Relaxed structures: MgAg2

The outermost plane of Ag on both faces of a (001) film of MgAg2 was replaced by Al, Sn or Hg. The film has 12 atoms in its cell. They relaxed, at the in-plane lattice that an earlier step gave it.

A (001) film of MgAg2, about 10 Å thick ({0001} on the underlying hexagonal axes), relaxed in PBEsol (VASP):
12
Lattice="5.0437 0.0049 0 -2.4106 4.297 0 0 0 20.14" pbc="T T F"
Mg -1.641 2.926 6.385
Ag 3.355 0.046 6.562
Ag 0.845 1.462 6.562
Mg -0.725 1.292 8.894
Ag 1.828 2.769 8.884
Ag -0.683 4.185 8.884
Mg -1.686 3.005 11.246
Ag 3.316 0.117 11.256
Ag 0.805 1.532 11.256
Ag 1.788 2.84 13.578
Ag -0.722 4.256 13.578
Mg -0.769 1.371 13.755

A (001) film of MgAg2, about 10 Å thick ({0001} on the underlying hexagonal axes), with Al for the outermost Ag, relaxed in PBEsol (VASP):
12
Lattice="5.0437 0.0049 0 -2.4106 4.297 0 0 0 20.3698" pbc="T T F"
Mg -1.476 2.63 6.375
Al 1.041 1.211 6.614
Al 1.057 4.045 6.614
Ag 1.866 2.628 8.86
Ag -0.583 4.079 8.86
Mg -0.658 1.173 9.11
Mg -1.753 3.124 11.26
Ag 3.216 0.222 11.51
Ag 0.767 1.673 11.51
Al 1.576 0.257 13.756
Al 1.592 3.091 13.756
Mg -0.935 1.667 13.995

A (001) film of MgAg2, about 10 Å thick ({0001} on the underlying hexagonal axes), with Sn for the outermost Ag, relaxed in PBEsol (VASP):
12
Lattice="5.0437 0.0049 0 -2.4106 4.297 0 0 0 20.3698" pbc="T T F"
Sn 0.943 1.324 6.294
Sn 1.011 4.187 6.294
Mg -1.55 2.763 6.699
Ag 1.832 2.659 8.928
Ag -0.591 4.124 8.928
Mg -0.661 1.179 9.112
Mg -1.749 3.118 11.258
Ag 3.224 0.178 11.441
Ag 0.801 1.643 11.441
Mg -0.86 1.534 13.671
Sn 1.622 0.115 14.076
Sn 1.69 2.978 14.076

A (001) film of MgAg2, about 10 Å thick ({0001} on the underlying hexagonal axes), with Hg for the outermost Ag, relaxed in PBEsol (VASP) (doubtful: the cells may differ in a second way, such as a distortion that only some of them made, so their differences needn't come from the stated change):
12
Lattice="5.0437 0.0049 0 -2.4106 4.297 0 0 0 20.3698" pbc="T T F"
Hg 3.02 0.596 6.266
Hg 0.55 2.035 6.266
Mg -1.94 3.458 6.543
Mg -0.747 1.332 8.917
Ag 1.82 2.791 9.032
Ag -0.697 4.204 9.032
Ag 3.33 0.098 11.337
Ag 0.813 1.511 11.337
Mg -1.663 2.965 11.453
Mg -0.47 0.839 13.827
Hg 2.083 2.267 14.104
Hg -0.387 3.706 14.104
